Tetragonal CaAg2In from first principles

This crystal was derived from CaAu2In (P4/mmm) by replacing Au by Ag.

How was it computed?
r2SCAN: meta-GGA DFT (our DFT code), gave the structure
HSE06: hybrid DFT (our DFT code), relaxed for itself

Computing times, on virtual CPUs of a shared AMD EPYC server
Method | k-points | One run
r2SCAN (our DFT code) | 8×8×9 | 35 s on 1 CPU
r2SCAN (VASP) | 8×8×9 | not given
MS2 (GPAW) | 8×8×9 | not given
HSE06 (our DFT code) | 7×7×7 | 26 s on 4 CPUs
One run is the wall time to compute the 4-atom cell from scratch, at fixed geometry with those k-points, plus any analysis of its bands, orbitals and charges, which differs between methods.

The plasma energy is the unscreened one, from the bands' slopes on the Fermi surface, which was sampled on a fine grid of its own, and not on the k-mesh. It is not the plasmon's energy, which is shifted by transitions between bands. Among metals that have been measured, Drude fits to optical data mostly come within 10% of such values for simple and noble metals. They are up to about 40% lower for transition metals and their compounds, and lower still for strongly correlated ones. The mean over directions is a root mean square. The product ρλ of resistivity and mean free path follows from the Fermi surface alone, which was sampled on a fine grid of its own, and not on the k-mesh. It assumes one mean free path λ for all electrons, and gives neither ρ nor λ by itself. The smaller it is, the less resistivity a thin film's or wire's surfaces add. As a guide to real films it is rough: among metals that have been measured, fits to resistivity against thickness match it for some, and are larger for most, at times tenfold. The mean over directions is a harmonic one. HSE06 tends to make a metal's bands too wide and its moments too large, so a GGA is often nearer to measurement.

What does the calculation predict?
Formation energy (eV/atom): r2SCAN gives −0.210, HSE06 gives −0.199
Volume per atom (Å³): r2SCAN gives 22.24, HSE06 gives 22.89
Drude plasma energy (mean over directions), in eV: r2SCAN gives 7.06
Resistivity times mean free path, ρλ (mean over directions), in 10⁻¹⁶ Ω m²: r2SCAN gives 10.13

It has no band gap in r2SCAN. It has none in HSE06 either. LDA in the program VASP disagrees on the volume per atom, giving 20.47 Å³. GAM in the program VASP disagrees on the volume per atom, giving 24.52 Å³.

What is known of its stability?
At 0 K, r2SCAN finds no imaginary vibration at the zone centre, though PBEsol in our DFT code finds an imaginary vibration in a supercell of 144 atoms, which may only come from too few k-points.

Where are the atoms?
The crystal is tetragonal, P4/mmm (No. 123), with a = 4.670 Å, c = 4.080 Å. Its sites are Ca 1a (0, 0, 0); In 1c (1/2, 1/2, 0); Ag 2e (0, 1/2, 1/2).